Relaxed structures: ScZrRuFe

Biaxial strain was applied to ScZrRuFe in the (001) plane. Positive strain is tensile. The atoms and the rest of the lattice relaxed, so that the only stress is the imposed one.

ScZrRuFe (F-43m), -0.75% biaxial strain in the (001) plane, relaxed in r2SCAN:
{"group": "I-4m2", "cell": {"a": 4.463, "c": 6.386}, "sites": [["Fe", "2d", 0, 0.5, 0.75], ["Ru", "2c", 0, 0.5, 0.25], ["Sc", "2a", 0, 0, 0], ["Zr", "2b", 0, 0, 0.5]]}

ScZrRuFe (F-43m), -0.75% biaxial strain in the (001) plane, relaxed in PBEsol:
{"group": "I-4m2", "cell": {"a": 4.422, "c": 6.331}, "sites": [["Fe", "2d", 0, 0.5, 0.75], ["Ru", "2c", 0, 0.5, 0.25], ["Sc", "2a", 0, 0, 0], ["Zr", "2b", 0, 0, 0.5]]}

ScZrRuFe (F-43m), -0.75% biaxial strain in the (001) plane, relaxed in HSE06:
{"group": "I-4m2", "cell": {"a": 4.459, "c": 6.38}, "sites": [["Fe", "2d", 0, 0.5, 0.75], ["Ru", "2c", 0, 0.5, 0.25], ["Sc", "2a", 0, 0, 0], ["Zr", "2b", 0, 0, 0.5]]}

ScZrRuFe (F-43m), -1.5% biaxial strain in the (001) plane, relaxed in r2SCAN:
{"group": "I-4m2", "cell": {"a": 4.429, "c": 6.416}, "sites": [["Fe", "2d", 0, 0.5, 0.75], ["Ru", "2c", 0, 0.5, 0.25], ["Sc", "2a", 0, 0, 0], ["Zr", "2b", 0, 0, 0.5]]}

ScZrRuFe (F-43m), -1.5% biaxial strain in the (001) plane, relaxed in PBEsol:
{"group": "I-4m2", "cell": {"a": 4.389, "c": 6.364}, "sites": [["Fe", "2d", 0, 0.5, 0.75], ["Ru", "2c", 0, 0.5, 0.25], ["Sc", "2a", 0, 0, 0], ["Zr", "2b", 0, 0, 0.5]]}

ScZrRuFe (F-43m), -1.5% biaxial strain in the (001) plane, relaxed in HSE06:
{"group": "I-4m2", "cell": {"a": 4.426, "c": 6.406}, "sites": [["Fe", "2d", 0, 0.5, 0.75], ["Ru", "2c", 0, 0.5, 0.25], ["Sc", "2a", 0, 0, 0], ["Zr", "2b", 0, 0, 0.5]]}

ScZrRuFe (F-43m), -2.25% biaxial strain in the (001) plane, relaxed in r2SCAN:
{"group": "I-4m2", "cell": {"a": 4.395, "c": 6.447}, "sites": [["Fe", "2d", 0, 0.5, 0.75], ["Ru", "2c", 0, 0.5, 0.25], ["Sc", "2a", 0, 0, 0], ["Zr", "2b", 0, 0, 0.5]]}

ScZrRuFe (F-43m), -2.25% biaxial strain in the (001) plane, relaxed in PBEsol:
{"group": "I-4m2", "cell": {"a": 4.355, "c": 6.399}, "sites": [["Fe", "2d", 0, 0.5, 0.75], ["Ru", "2c", 0, 0.5, 0.25], ["Sc", "2a", 0, 0, 0], ["Zr", "2b", 0, 0, 0.5]]}

ScZrRuFe (F-43m), -2.25% biaxial strain in the (001) plane, relaxed in HSE06:
{"group": "I-4m2", "cell": {"a": 4.392, "c": 6.434}, "sites": [["Fe", "2d", 0, 0.5, 0.75], ["Ru", "2c", 0, 0.5, 0.25], ["Sc", "2a", 0, 0, 0], ["Zr", "2b", 0, 0, 0.5]]}

ScZrRuFe (F-43m), -2.25% biaxial strain in the (001) plane, other dimensions held, relaxed in r2SCAN:
{"group": "I-4m2", "cell": {"a": 4.395, "c": 6.359}, "sites": [["Fe", "2d", 0, 0.5, 0.75], ["Ru", "2c", 0, 0.5, 0.25], ["Sc", "2a", 0, 0, 0], ["Zr", "2b", 0, 0, 0.5]]}

ScZrRuFe (F-43m), -2.25% biaxial strain in the (001) plane, other dimensions held, relaxed in HSE06:
{"group": "I-4m2", "cell": {"a": 4.392, "c": 6.354}, "sites": [["Fe", "2d", 0, 0.5, 0.75], ["Ru", "2c", 0, 0.5, 0.25], ["Sc", "2a", 0, 0, 0], ["Zr", "2b", 0, 0, 0.5]]}
